Relaxed structures: BaSrTi2O6

A uniaxial stress strained BaSrTi2O6 along [100]. Positive strain is tensile. Indices refer to the conventional cell of the ordered crystal (I4mm). On the cubic axes of the simpler crystal in which Sr and Ba aren't told apart, [100] is of the type <110>. The atoms and the rest of the lattice relaxed, so that the only stress is the imposed one.

BaSrTi2O6 (I4mm), -2% uniaxial strain along [100], relaxed in PBEsol (VASP):
{"group": "Imm2", "cell": {"a": 5.453, "b": 5.58, "c": 8.047}, "sites": [["Ba", "2b", 0, 0.5, 0.7903], ["O", "2a", 0, 0, 0.278], ["O", "2a", 0, 0, 0.7781], ["O", "8e", 0.2486, 0.2514, 0.5302], ["Sr", "2b", 0, 0.5, 0.2973], ["Ti", "2a", 0, 0, 0.0478], ["Ti", "2a", 0, 0, 0.5479]]}

BaSrTi2O6 (I4mm), -1% uniaxial strain along [100], relaxed in PBEsol (VASP):
{"group": "Imm2", "cell": {"a": 5.508, "b": 5.573, "c": 8.0}, "sites": [["Ba", "2b", 0, 0.5, 0.7897], ["O", "2a", 0, 0, 0.279], ["O", "2a", 0, 0, 0.7791], ["O", "8e", 0.2488, 0.2512, 0.5309], ["Sr", "2b", 0, 0.5, 0.2957], ["Ti", "2a", 0, 0, 0.0465], ["Ti", "2a", 0, 0, 0.5465]]}

BaSrTi2O6 (I4mm), +1% uniaxial strain along [100], relaxed in PBEsol (VASP):
{"group": "Imm2", "cell": {"a": 5.556, "b": 5.619, "c": 7.924}, "sites": [["Ba", "2b", 0, 0.5, 0.2889], ["O", "2a", 0, 0, 0.2805], ["O", "2a", 0, 0, 0.7805], ["O", "8e", 0.249, 0.251, 0.0319], ["Sr", "2b", 0, 0.5, 0.7935], ["Ti", "2a", 0, 0, 0.0444], ["Ti", "2a", 0, 0, 0.5444]]}

BaSrTi2O6 (I4mm), +2% uniaxial strain along [100], relaxed in PBEsol (VASP):
{"group": "Imm2", "cell": {"a": 5.548, "b": 5.675, "c": 7.892}, "sites": [["Ba", "2b", 0, 0.5, 0.2885], ["O", "2a", 0, 0, 0.2812], ["O", "2a", 0, 0, 0.7811], ["O", "8e", 0.2491, 0.2509, 0.0324], ["Sr", "2b", 0, 0.5, 0.7926], ["Ti", "2a", 0, 0, 0.0435], ["Ti", "2a", 0, 0, 0.5434]]}

BaSrTi2O6 (I4mm), +2% uniaxial strain along [100], other dimensions held, relaxed in PBEsol (VASP):
{"group": "Imm2", "cell": {"a": 5.564, "b": 5.675, "c": 7.963}, "sites": [["Ba", "2b", 0, 0.5, 0.2895], ["O", "2a", 0, 0, 0.2792], ["O", "2a", 0, 0, 0.7792], ["O", "8e", 0.2488, 0.2512, 0.0313], ["Sr", "2b", 0, 0.5, 0.7953], ["Ti", "2a", 0, 0, 0.0457], ["Ti", "2a", 0, 0, 0.5456]]}
